Relaxed structures: Nb4As3P

The P and As atoms of Nb4As3P were arranged in different patterns on the sites that they share. All patterns used one cell of 16 atoms with 8 of these sites, and the atoms and the lattice relaxed.

Nb4As3P (P1), P1 order with 50% unlike pairs, relaxed in PBEsol:
16
Lattice="6.0096 1.7041 -0.0133 -0.0006 6.8183 0.0004 -1.9192 -3.4086 6.5418" pbc="T T T"
As 0.921 3.409 0.234
As 0.929 6.818 0.302
Nb 2.809 1.735 0.788
Nb 2.81 5.083 0.781
Nb -0.478 1.741 1.637
Nb -0.455 5.074 1.676
As 3.181 -0.006 2.705
As 3.181 3.415 2.723
As -0.068 0.001 3.539
P -0.027 3.409 3.548
Nb 1.795 1.701 4.114
Nb 1.79 5.117 4.118
Nb 4.566 -0.044 4.89
Nb -1.401 1.751 4.887
P 2.261 -0.001 5.981
As 2.274 3.411 5.997

Nb4As3P (P1), P1 order with 44% unlike pairs, relaxed in r2SCAN:
16
Lattice="6.0909 1.7147 -0.0013 0.0002 6.8581 -0.0005 -1.932 -3.4296 6.5791" pbc="T T T"
As 0.923 3.428 0.295
As 0.962 6.859 0.252
Nb 2.846 1.746 0.792
Nb 2.846 5.112 0.796
Nb 5.603 3.392 1.647
Nb -0.46 5.183 1.68
As 3.243 0.004 2.719
As 3.226 3.425 2.758
P -0.04 -0.001 3.567
As -0.033 3.43 3.565
Nb 1.82 1.656 4.147
Nb 1.822 5.202 4.141
Nb 4.635 0.031 4.929
Nb -1.414 1.681 4.914
P 2.307 -0.001 6.035
As 2.318 3.43 6.025

Nb4As3P (P1), P1 order with 44% unlike pairs, relaxed in PBEsol:
16
Lattice="6.0085 1.7055 -0.0148 0.0001 6.8218 -0.0005 -1.9205 -3.4113 6.5399" pbc="T T T"
As 0.946 6.822 0.244
As 0.904 3.41 0.291
Nb 2.809 1.737 0.78
Nb 2.81 5.084 0.784
Nb -0.481 1.667 1.641
Nb -0.453 5.157 1.671
As 3.189 0.004 2.69
As 3.17 3.407 2.733
P -0.05 -0.001 3.543
As -0.043 3.412 3.541
Nb 1.789 1.646 4.117
Nb 1.791 5.176 4.112
Nb 4.565 0.032 4.886
Nb -1.402 1.67 4.886
P 2.262 -0.001 5.991
As 2.269 3.412 5.978

Nb4As3P (P1), P1 order with 38% unlike pairs, relaxed in r2SCAN:
16
Lattice="6.0864 1.7125 0.001 -0.0027 6.8594 -0.0007 -1.9268 -3.4296 6.5816" pbc="T T T"
P 0.935 3.427 0.269
As 0.94 6.86 0.275
Nb 2.809 1.774 0.792
Nb 2.807 5.085 0.796
Nb 5.616 3.465 1.595
Nb -0.444 5.104 1.627
As 3.261 -0.001 2.717
As 3.252 3.43 2.761
As -0.037 -0.001 3.537
As -0.029 3.428 3.593
Nb 1.855 1.683 4.15
Nb 1.853 5.176 4.152
Nb 4.619 0.03 4.981
Nb -1.43 1.681 4.971
P 2.291 0.003 6.032
As 2.287 3.426 6.046

Nb4As3P (P1), P1 order with 38% unlike pairs, relaxed in PBEsol:
16
Lattice="6.0042 1.703 -0.0129 -0.0027 6.8216 -0.0008 -1.9158 -3.4107 6.5435" pbc="T T T"
P 0.92 3.408 0.264
As 0.924 6.822 0.27
Nb 2.774 1.766 0.782
Nb 2.771 5.056 0.785
Nb -0.464 1.744 1.586
Nb -0.437 5.074 1.618
As 3.207 -0.001 2.689
As 3.198 3.411 2.737
As -0.05 0 3.51
As -0.042 3.409 3.571
Nb 1.823 1.672 4.119
Nb 1.821 5.148 4.123
Nb 4.549 0.03 4.939
Nb -1.419 1.67 4.944
P 2.245 0.003 5.987
As 2.237 3.407 6
